Relaxed structures: MgLaSn2

In MgLaSn2, one Mg atom in 8 was replaced by Zn, Cd or Au. All runs used one cell of 32 atoms, in which the atoms and the lattice relaxed.

Zn substituting for Mg in MgLaSn2 (I-42m), 1 in 8, relaxed in r2SCAN:
32
Lattice="-8.343 0.0081 0.0113 -0.0081 8.343 0.0113 0.0167 -0.0167 -12.5552" pbc="T T T"
Sn -5.62 0.016 -12.545
Sn -2.687 0.194 -12.541
Sn -0.194 2.687 -12.541
Sn -0.016 5.62 -12.545
Mg -5.569 2.793 -11.294
Mg -2.793 5.569 -11.294
Sn -5.749 5.749 -10.629
Sn -2.558 2.558 -10.541
La -8.328 8.328 -10.523
La -4.176 -0.007 -9.398
La 0.007 4.176 -9.398
La -4.166 4.166 -8.258
Sn -6.741 1.603 -8.176
Sn -1.603 6.741 -8.176
Mg -1.387 1.387 -7.581
Mg -6.989 6.989 -7.47
Sn -4.158 1.453 -6.255
Sn -1.453 4.158 -6.255
Sn -6.872 4.171 -6.25
Sn -4.171 6.872 -6.25
Mg -6.928 1.379 -4.974
Mg -1.379 6.928 -4.974
Sn -1.565 1.565 -4.387
La -4.16 4.16 -4.252
Sn -6.75 6.75 -4.318
La -8.327 4.153 -3.097
La -4.153 8.327 -3.097
La 0.002 -0.002 -1.981
Sn -5.682 2.588 -1.849
Zn -2.66 2.66 -1.751
Sn -2.588 5.682 -1.849
Mg -5.553 5.553 -1.203

Zn substituting for Mg in MgLaSn2 (I-42m), 1 in 8, relaxed in PBEsol:
32
Lattice="-8.2454 0.0045 0.0125 -0.0045 8.2454 0.0125 0.0185 -0.0185 -12.403" pbc="T T T"
Sn -5.572 -0.001 -12.388
Sn 0.001 5.572 -12.388
Mg -5.516 2.751 -11.109
Mg -2.751 5.516 -11.109
Sn -5.707 5.707 -10.466
La 0.016 -0.016 -10.423
Sn -2.525 2.525 -10.433
La -4.121 -0.002 -9.287
La 0.002 4.121 -9.287
La -4.114 4.114 -8.159
Sn -6.642 1.597 -8.099
Sn -1.597 6.642 -8.099
Mg -1.363 1.363 -7.514
Mg -6.886 6.886 -7.444
Sn -4.108 1.452 -6.184
Sn -6.77 4.118 -6.172
Sn -1.452 4.108 -6.184
Sn -4.118 6.77 -6.172
Mg -6.834 1.364 -4.863
Mg -1.364 6.834 -4.863
Sn -1.559 1.559 -4.323
La -4.104 4.104 -4.199
Sn -6.644 6.644 -4.239
La -8.232 4.095 -3.057
La -4.095 8.232 -3.057
La 0.003 -0.003 -1.958
Sn -5.63 2.542 -1.834
Sn -2.542 5.63 -1.834
Zn -2.637 2.637 -1.697
Mg -5.503 5.503 -1.258
Sn -2.66 0.177 0
Sn -0.177 2.66 0

Zn substituting for Mg in MgLaSn2 (I-42m), 1 in 8, relaxed in HSE06:
32
Lattice="-8.3229 0.0069 0.0094 -0.0069 8.3229 0.0094 0.014 -0.014 -12.5157" pbc="T T T"
Sn -5.614 0.008 -12.505
Sn -2.682 0.163 -12.506
Sn -0.163 2.682 -12.506
Sn -0.008 5.614 -12.505
Mg -5.55 2.79 -11.238
Mg -2.79 5.55 -11.238
Sn -5.751 5.751 -10.587
Sn -2.551 2.551 -10.532
La -8.312 8.312 -10.494
La -4.163 -0.002 -9.372
La 0.002 4.163 -9.372
Sn -6.716 1.606 -8.16
La -4.155 4.155 -8.239
Sn -1.606 6.716 -8.16
Mg -1.376 1.376 -7.568
Mg -6.968 6.968 -7.486
Sn -4.151 1.456 -6.24
Sn -6.852 4.159 -6.235
Sn -1.456 4.151 -6.24
Sn -4.159 6.852 -6.235
Mg -6.916 1.373 -4.938
Mg -1.373 6.916 -4.938
Sn -1.572 1.572 -4.367
Sn -6.724 6.724 -4.307
La -4.15 4.15 -4.242
La -8.311 4.144 -3.093
La -4.144 8.311 -3.093
La -8.326 8.326 -1.96
Sn -5.688 2.573 -1.851
Sn -2.573 5.688 -1.851
Zn -2.685 2.685 -1.682
Mg -5.54 5.54 -1.241

Cd substituting for Mg in MgLaSn2 (I-42m), 1 in 8, relaxed in r2SCAN:
32
Lattice="-8.3672 0.0042 0.0018 -0.0042 8.3672 0.0018 0.0026 -0.0026 -12.5541" pbc="T T T"
Sn -5.651 0.016 -12.549
Sn -2.712 0.049 -12.534
Sn -0.049 2.712 -12.534
Sn -0.016 5.651 -12.549
Mg -5.549 2.803 -11.285
Mg -2.803 5.549 -11.285
Sn -2.563 2.563 -10.576
Sn -5.777 5.777 -10.648
La -8.364 8.364 -10.544
La -8.362 4.194 -9.405
La -4.194 8.362 -9.405
La -4.186 4.186 -8.269
Sn -6.764 1.608 -8.19
Sn -1.608 6.764 -8.19
Mg -1.385 1.385 -7.566
Mg -7.006 7.006 -7.504
Sn -4.179 1.47 -6.268
Sn -6.903 4.188 -6.269
Sn -1.47 4.179 -6.268
Sn -4.188 6.903 -6.269
Mg -6.971 1.38 -5.009
Mg -1.38 6.971 -5.009
Sn -1.575 1.575 -4.407
La -4.19 4.19 -4.27
Sn -6.771 6.771 -4.34
La -4.177 0.006 -3.13
La -0.006 4.177 -3.13
La -0.005 0.005 -1.99
Sn -5.79 2.591 -1.898
Sn -2.591 5.79 -1.898
Cd -2.756 2.756 -1.477
Mg -5.583 5.583 -1.255

Cd substituting for Mg in MgLaSn2 (I-42m), 1 in 8, relaxed in PBEsol:
32
Lattice="-8.268 0.0033 0.0017 -0.0033 8.268 0.0017 0.0025 -0.0025 -12.4053" pbc="T T T"
Sn -5.603 0.007 -12.4
Sn -2.665 0.053 -12.39
Sn -0.053 2.665 -12.39
Sn -0.007 5.603 -12.4
Mg -5.494 2.764 -11.112
Mg -2.764 5.494 -11.112
Sn -5.731 5.731 -10.495
Sn -2.525 2.525 -10.446
La -8.266 8.266 -10.421
La -8.266 4.142 -9.295
La -4.142 8.266 -9.295
La -4.137 4.137 -8.172
Sn -6.666 1.608 -8.116
Sn -1.608 6.666 -8.116
Mg -1.368 1.368 -7.509
Mg -6.911 6.911 -7.47
Sn -4.129 1.47 -6.198
Sn -6.803 4.138 -6.194
Sn -1.47 4.129 -6.198
Sn -4.138 6.803 -6.194
Mg -6.876 1.369 -4.899
Mg -1.369 6.876 -4.899
Sn -1.573 1.573 -4.335
Sn -6.671 6.671 -4.266
La -4.137 4.137 -4.221
La -4.123 0.004 -3.092
La -0.004 4.123 -3.092
La -0.007 0.007 -1.964
Sn -5.731 2.543 -1.892
Sn -2.543 5.731 -1.892
Cd -2.724 2.724 -1.477
Mg -5.522 5.522 -1.295

Cd substituting for Mg in MgLaSn2 (I-42m), 1 in 8, relaxed in HSE06:
32
Lattice="-8.3454 0.0034 0.0005 -0.0034 8.3454 0.0005 0.0007 -0.0007 -12.5192" pbc="T T T"
Sn -5.641 0.011 -12.515
Sn -2.703 0.04 -12.504
Sn -0.04 2.703 -12.504
Sn -0.011 5.641 -12.515
Mg -5.53 2.798 -11.235
Mg -2.798 5.53 -11.235
Sn -5.775 5.775 -10.612
Sn -2.552 2.552 -10.55
La -8.344 8.344 -10.517
La -8.342 4.181 -9.382
La -4.181 8.342 -9.382
La -4.176 4.176 -8.251
Sn -6.738 1.613 -8.174
Sn -1.613 6.738 -8.174
Mg -1.376 1.376 -7.559
Mg -6.987 6.987 -7.517
Sn -4.17 1.472 -6.254
Sn -6.883 4.177 -6.254
Sn -1.472 4.17 -6.254
Sn -4.177 6.883 -6.254
Mg -6.957 1.375 -4.972
Mg -1.375 6.957 -4.972
Sn -1.584 1.584 -4.382
La -4.179 4.179 -4.261
Sn -6.745 6.745 -4.33
La -4.169 0.006 -3.124
La -0.006 4.169 -3.124
La -0.004 0.004 -1.988
Sn -5.785 2.574 -1.903
Sn -2.574 5.785 -1.903
Cd -2.769 2.769 -1.445
Mg -5.564 5.564 -1.283

Au substituting for Mg in MgLaSn2 (I-42m), 1 in 8, relaxed in r2SCAN:
32
Lattice="-8.3411 0.0121 0.0172 -0.0121 8.3411 0.0172 0.0255 -0.0255 -12.565" pbc="T T T"
Sn -5.612 0.019 -12.55
Sn -0.019 5.612 -12.55
Mg -5.557 2.779 -11.286
Mg -2.779 5.557 -11.286
La 0.02 -0.02 -10.557
Sn -5.744 5.744 -10.644
Sn -2.547 2.547 -10.523
La -4.173 -0.012 -9.4
La 0.012 4.173 -9.4
La -4.161 4.161 -8.262
Sn -6.733 1.604 -8.179
Sn -1.604 6.733 -8.179
Mg -1.385 1.385 -7.612
Mg -6.993 6.993 -7.461
Sn -4.135 1.449 -6.254
Sn -1.449 4.135 -6.254
Sn -6.863 4.176 -6.245
Sn -4.176 6.863 -6.245
Mg -6.897 1.386 -4.958
Mg -1.386 6.897 -4.958
Sn -1.548 1.548 -4.416
Sn -6.746 6.746 -4.301
La -4.152 4.152 -4.231
La -8.33 4.145 -3.092
La -4.145 8.33 -3.092
La -0.005 0.005 -1.986
Sn -5.689 2.59 -1.821
Au -2.648 2.648 -1.793
Sn -2.59 5.689 -1.821
Mg -5.568 5.568 -1.204
Sn -2.712 0.221 0
Sn -0.221 2.712 0

Au substituting for Mg in MgLaSn2 (I-42m), 1 in 8, relaxed in PBEsol:
32
Lattice="-8.2446 0.0064 0.0169 -0.0064 8.2446 0.0169 0.0251 -0.0251 -12.4043" pbc="T T T"
Sn -5.567 -0.004 -12.383
Sn 0.004 5.567 -12.383
Mg -5.513 2.738 -11.102
Mg -2.738 5.513 -11.102
Sn -5.704 5.704 -10.471
La 0.013 -0.013 -10.424
Sn -2.519 2.519 -10.42
La -4.119 -0.005 -9.284
La 0.005 4.119 -9.284
La -4.109 4.109 -8.162
Sn -6.636 1.598 -8.098
Sn -1.598 6.636 -8.098
Mg -1.365 1.365 -7.533
Mg -6.887 6.887 -7.435
Sn -4.094 1.448 -6.18
Sn -6.763 4.118 -6.167
Sn -1.448 4.094 -6.18
Sn -4.118 6.763 -6.167
Mg -6.809 1.37 -4.841
Mg -1.37 6.809 -4.841
Sn -1.551 1.551 -4.328
La -4.099 4.099 -4.183
Sn -6.643 6.643 -4.231
La -8.225 4.088 -3.052
La -4.088 8.225 -3.052
La -0.001 0.001 -1.96
Sn -5.625 2.54 -1.81
Sn -2.54 5.625 -1.81
Au -2.629 2.629 -1.734
Mg -5.509 5.509 -1.254
Sn -2.669 0.199 -0.015
Sn -0.199 2.669 -0.015

Au substituting for Mg in MgLaSn2 (I-42m), 1 in 8, relaxed in HSE06:
32
Lattice="-8.3211 0.009 0.0149 -0.009 8.3211 0.0149 0.0222 -0.0222 -12.5171" pbc="T T T"
Sn -5.605 0.011 -12.5
Sn -0.011 5.605 -12.5
Mg -5.547 2.773 -11.225
Mg -2.773 5.547 -11.225
Sn -5.746 5.746 -10.594
La 0.014 -0.014 -10.516
Sn -2.544 2.544 -10.509
La -4.158 -0.006 -9.368
La 0.006 4.158 -9.368
Sn -6.708 1.606 -8.157
La -4.148 4.148 -8.24
Sn -1.606 6.708 -8.157
Mg -1.377 1.377 -7.592
Mg -6.967 6.967 -7.477
Sn -4.131 1.452 -6.233
Sn -1.452 4.131 -6.233
Sn -6.844 4.161 -6.228
Sn -4.161 6.844 -6.228
Mg -6.884 1.382 -4.91
Mg -1.382 6.884 -4.91
Sn -1.562 1.562 -4.376
Sn -6.719 6.719 -4.292
La -4.144 4.144 -4.22
La -8.305 4.137 -3.085
La -4.137 8.305 -3.085
La -0.001 0.001 -1.98
Sn -5.68 2.572 -1.823
Sn -2.572 5.68 -1.823
Au -2.662 2.662 -1.741
Mg -5.55 5.55 -1.236
Sn -2.704 0.206 -0.011
Sn -0.206 2.704 -0.011
